Relaxed structures: NbNiCu2

In NbNiCu2, every Cu atom was replaced by Al or Pt. Each began in the structure of NbNiCu2, and the atoms and the lattice relaxed within its symmetry.

NbNiCu2 (Pmmn), relaxed in PBEsol (our DFT code):
{"group": "Pmmn", "origin": 2, "cell": {"a": 4.276, "b": 5.225, "c": 4.515}, "sites": [["Cu", "4e", 0.25, 0.5035, 0.6473], ["Nb", "2a", 0.25, 0.25, 0.1388], ["Ni", "2b", 0.25, 0.75, 0.1622]]}

NbNiCu2 (Pmmn), relaxed in optB86b-vdW (VASP):
{"group": "Pmmn", "origin": 2, "cell": {"a": 4.317, "b": 5.27, "c": 4.56}, "sites": [["Cu", "4e", 0.25, 0.5037, 0.6462], ["Nb", "2a", 0.25, 0.25, 0.1379], ["Ni", "2b", 0.25, 0.75, 0.1615]]}

NbNiCu2 (Pmmn), relaxed in N12 (VASP):
{"group": "Pmmn", "origin": 2, "cell": {"a": 4.298, "b": 5.225, "c": 4.552}, "sites": [["Cu", "4e", 0.25, 0.5044, 0.6443], ["Nb", "2a", 0.25, 0.25, 0.1348], ["Ni", "2b", 0.25, 0.75, 0.1597]]}

NbNiAl2 (Pmmn), relaxed in PBEsol (our DFT code):
{"group": "Pmmn", "origin": 2, "cell": {"a": 3.96, "b": 5.308, "c": 5.486}, "sites": [["Al", "4e", 0.25, 0.5003, 0.6507], ["Nb", "2a", 0.25, 0.25, 0.088], ["Ni", "2b", 0.25, 0.75, 0.2545]]}

NbNiAl2 (Pmmn), relaxed in optB86b-vdW (VASP):
{"group": "Pmmn", "origin": 2, "cell": {"a": 3.973, "b": 5.345, "c": 5.528}, "sites": [["Al", "4e", 0.25, 0.5006, 0.6514], ["Nb", "2a", 0.25, 0.25, 0.0877], ["Ni", "2b", 0.25, 0.75, 0.2577]]}

NbNiAl2 (Pmmn), relaxed in N12 (VASP):
{"group": "Pmmn", "origin": 2, "cell": {"a": 3.932, "b": 5.318, "c": 5.549}, "sites": [["Al", "4e", 0.25, 0.502, 0.6536], ["Nb", "2a", 0.25, 0.25, 0.0827], ["Ni", "2b", 0.25, 0.75, 0.2636]]}

NbNiPt2 (Pmmn), relaxed in PBEsol (our DFT code):
{"group": "Pmmn", "origin": 2, "cell": {"a": 4.415, "b": 5.409, "c": 4.788}, "sites": [["Nb", "2a", 0.25, 0.25, 0.1528], ["Ni", "2b", 0.25, 0.75, 0.1678], ["Pt", "4e", 0.25, 0.0013, 0.6734]]}

NbNiPt2 (Pmmn), relaxed in optB86b-vdW (VASP):
{"group": "Pmmn", "origin": 2, "cell": {"a": 4.454, "b": 5.452, "c": 4.828}, "sites": [["Nb", "2a", 0.25, 0.25, 0.1529], ["Ni", "2b", 0.25, 0.75, 0.168], ["Pt", "4e", 0.25, 0.0011, 0.6733]]}

NbNiPt2 (Pmmn), relaxed in N12 (VASP):
{"group": "Pmmn", "origin": 2, "cell": {"a": 4.421, "b": 5.417, "c": 4.79}, "sites": [["Nb", "2a", 0.25, 0.25, 0.1533], ["Ni", "2b", 0.25, 0.75, 0.168], ["Pt", "4e", 0.25, 0.0011, 0.6739]]}

NbNiAl2 (Pmmn), held on the lattice of NbNiCu2, relaxed in r2SCAN (our DFT code):
{"group": "Pmmn", "origin": 2, "cell": {"a": 4.295, "b": 5.24, "c": 4.546}, "sites": [["Al", "4e", 0.25, 0.0085, 0.6747], ["Nb", "2a", 0.25, 0.25, 0.1533], ["Ni", "2b", 0.25, 0.75, 0.265]]}

NbNiAl2 (Pmmn), held on the lattice of NbNiCu2, relaxed in PBEsol (our DFT code):
{"group": "Pmmn", "origin": 2, "cell": {"a": 4.276, "b": 5.225, "c": 4.515}, "sites": [["Al", "4e", 0.25, 0.0072, 0.674], ["Nb", "2a", 0.25, 0.25, 0.1518], ["Ni", "2b", 0.25, 0.75, 0.257]]}

NbNiAl2 (Pmmn), held on the lattice of NbNiCu2, relaxed in optB86b-vdW (VASP):
{"group": "Pmmn", "origin": 2, "cell": {"a": 4.316, "b": 5.269, "c": 4.561}, "sites": [["Al", "4e", 0.25, 0.0077, 0.6753], ["Nb", "2a", 0.25, 0.25, 0.1532], ["Ni", "2b", 0.25, 0.75, 0.2618]]}

NbNiAl2 (Pmmn), held on the lattice of NbNiCu2, relaxed in N12 (VASP):
{"group": "Pmmn", "origin": 2, "cell": {"a": 4.298, "b": 5.225, "c": 4.552}, "sites": [["Al", "4e", 0.25, 0.0077, 0.673], ["Nb", "2a", 0.25, 0.25, 0.1562], ["Ni", "2b", 0.25, 0.75, 0.2614]]}
